Relaxed structures: ZnTe

Biaxial strain was applied to ZnTe in the (001) plane. Positive strain is tensile. The atoms and the rest of the lattice relaxed, so that the only stress is the imposed one.

ZnTe (F-43m), -1% biaxial strain in the (001) plane, relaxed in LDA (VASP):
{"group": "I-4m2", "cell": {"a": 4.206, "c": 6.076}, "sites": [["Te", "2d", 0, 0.5, 0.75], ["Zn", "2b", 0, 0, 0.5]]}

ZnTe (F-43m), -1% biaxial strain in the (001) plane, relaxed in LAK (VASP):
{"group": "I-4m2", "cell": {"a": 4.352, "c": 6.281}, "sites": [["Te", "2d", 0, 0.5, 0.75], ["Zn", "2b", 0, 0, 0.5]]}

ZnTe (F-43m), -0.5% biaxial strain in the (001) plane, relaxed in LDA (VASP):
{"group": "I-4m2", "cell": {"a": 4.227, "c": 6.042}, "sites": [["Te", "2d", 0, 0.5, 0.75], ["Zn", "2b", 0, 0, 0.5]]}

ZnTe (F-43m), -0.5% biaxial strain in the (001) plane, relaxed in LAK (VASP):
{"group": "I-4m2", "cell": {"a": 4.374, "c": 6.246}, "sites": [["Te", "2d", 0, 0.5, 0.75], ["Zn", "2b", 0, 0, 0.5]]}

ZnTe (F-43m), +0.5% biaxial strain in the (001) plane, relaxed in LDA (VASP):
{"group": "I-4m2", "cell": {"a": 4.27, "c": 5.974}, "sites": [["Te", "2c", 0, 0.5, 0.25], ["Zn", "2b", 0, 0, 0.5]]}

ZnTe (F-43m), +0.5% biaxial strain in the (001) plane, relaxed in LAK (VASP):
{"group": "I-4m2", "cell": {"a": 4.418, "c": 6.195}, "sites": [["Te", "2c", 0, 0.5, 0.25], ["Zn", "2b", 0, 0, 0.5]]}

ZnTe (F-43m), +1% biaxial strain in the (001) plane, relaxed in LDA (VASP):
{"group": "I-4m2", "cell": {"a": 4.291, "c": 5.94}, "sites": [["Te", "2d", 0, 0.5, 0.75], ["Zn", "2b", 0, 0, 0.5]]}

ZnTe (F-43m), +1% biaxial strain in the (001) plane, relaxed in LAK (VASP):
{"group": "I-4m2", "cell": {"a": 4.44, "c": 6.166}, "sites": [["Te", "2d", 0, 0.5, 0.75], ["Zn", "2b", 0, 0, 0.5]]}

ZnTe (F-43m), +1% biaxial strain in the (001) plane, other dimensions held, relaxed in LDA (VASP):
{"group": "I-4m2", "cell": {"a": 4.291, "c": 6.008}, "sites": [["Te", "2d", 0, 0.5, 0.75], ["Zn", "2b", 0, 0, 0.5]]}

ZnTe (F-43m), +1% biaxial strain in the (001) plane, other dimensions held, relaxed in LAK (VASP):
{"group": "I-4m2", "cell": {"a": 4.44, "c": 6.217}, "sites": [["Te", "2d", 0, 0.5, 0.75], ["Zn", "2b", 0, 0, 0.5]]}
